Crystal record: SrGaTaSe5 (C2/c)

This crystal was built from SrGaTaO5 (C2/c) by replacing O by Se.

The geometry is from r2SCAN (our DFT code, 500 eV cutoff) under symmetry constraints. Single-point runs followed with the hybrid HSE06 (our DFT code). Values from PBEsol (our DFT code) follow a separate relaxation.

Computing times, on virtual CPUs of a shared AMD EPYC server
Method | k-points | One run
r2SCAN (our DFT code) | 4×4×3 | 2 min on 2 CPUs
r2SCAN (VASP) | 4×4×3 | not given
PBEsol (our DFT code) | 4×4×3 | 81 s on 1 CPU
TM (VASP) | 4×4×3 | not given
r2SCAN+D3(BJ) (our DFT code) | 4×4×3 | 68 s on 1 CPU
M05-2X (VASP) | 2×2×2 | not given
HSE06 (our DFT code) | 3×3×2 | 2.1 min on 2 CPUs
One run is the wall time to compute the 16-atom cell from scratch, at fixed geometry with those k-points, plus any analysis of its bands, orbitals and charges, which differs between methods. Semilocal runs correct the energies, forces and stresses of HSE06 (our DFT code) for a coarse k-mesh, and a single run's time leaves them out.

A machine-learned potential finds that this structure, once disturbed, distorts and gains at least 17 meV per atom. The HSE06 k-mesh is coarse, which can put its gap about 0.1 eV off.

The crystal is monoclinic (C2/c). Its primitive cell in extended XYZ format, in Å:
16
Lattice="4.3176 -5.6969 0.0327 4.3176 5.6969 0.0327 -3.8046 0 8.695" pbc="T T T"
Se 1.464 -4.876 6.554
Se 3.366 4.876 2.206
Se 4.974 -3.35 0.942
Se -0.144 3.35 7.818
Se 1.759 -3.35 3.47
Se 3.072 3.35 5.29
Se 4.278 -0.759 3.984
Se 0.553 0.759 4.777
Se 2.455 -0.759 0.429
Se 2.375 0.759 8.331
Ga 1.464 2.144 6.554
Ga 3.366 -2.144 2.206
Sr 1.464 -1.7 6.554
Sr 3.366 1.7 2.206
Ta -1.902 0 4.348
Ta 0 0 0

Property | r2SCAN | HSE06 | PBEsol
Band gap (eV) | 0.06 | 0.29 | 0.00
Formation energy (eV/atom) | −1.091 | n/a | −0.898
Volume per atom (Å³) | 26.82 | n/a | 25.91
Highest TO phonon at Γ (cm⁻¹) | n/a | n/a | 293

The r2SCAN gap is so narrow that the bands may be crossed or inverted. M05-2X typically makes a semiconductor's gap 2.1 eV too wide. The hybrid M05-2X in the program VASP disagrees on the band gap, giving 2.46 eV.

At 0 K, PBEsol finds it unstable, with imaginary vibration at the zone centre (down to 94i cm⁻¹).